MnCo4Ru (Amm2)

MnCo4Ru was modelled from MnFe5 (Amm2) by replacing Fe by Ru, then replacing 80% of the Ru by Co in an ordered pattern.

PBEsol: plane-wave DFT (VASP), gave the structure
SevenNet-l3i5: machine-learned potential, relaxed for itself
r2SCAN: meta-GGA DFT (VASP), at the PBEsol geometry

Computing times, on virtual CPUs of a shared Intel Xeon server
Method | k-points | One run
PBEsol (VASP) | 13×9×13 | 3.2 min on 16 CPUs
r2SCAN (VASP) | 13×9×13 | 6.7 min on 12 CPUs
SevenNet-l3i5 | n/a | under 1 s on 1 CPU
One run is the wall time to compute the 6-atom cell from scratch, at fixed geometry with those k-points, plus any analysis of its bands, orbitals and charges, which differs between methods.

The formation energy's elemental references include antiferromagnetic fcc Mn. The density of states is a broadened average over interpolated bands, and can be 20% or more from the value at the Fermi level itself. The spins were started parallel, and another order may lie lower.

{"space_group": "Amm2 (No. 38)", "abc_angstrom": [3.943, 2.491, 12.919], "angles": [90, 90, 90], "sites": [["Mn", "2a", 0, 0, 0.9996], ["Co", "2a", 0, 0, 0.6623], ["Co", "2a", 0, 0, 0.339], ["Co", "2b", 0.5, 0, 0.8929], ["Co", "2b", 0.5, 0, 0.555], ["Ru", "2b", 0.5, 0, 0.2242]]}

Property | Method and value
Formation energy (eV/atom) | SevenNet-l3i5 gives 0.077
Spin moment per atom (μB) | r2SCAN gives 1.48
Volume per atom (Å³) | SevenNet-l3i5 gives 11.33
Bulk modulus (GPa) | SevenNet-l3i5 gives 105
Density of states within 0.4 eV of E_F (states/eV per atom) | r2SCAN gives 1.26

At 0 K, SevenNet-l3i5 finds no imaginary vibration in a supercell of 48 atoms. In PBEsol it is unstable against its elements.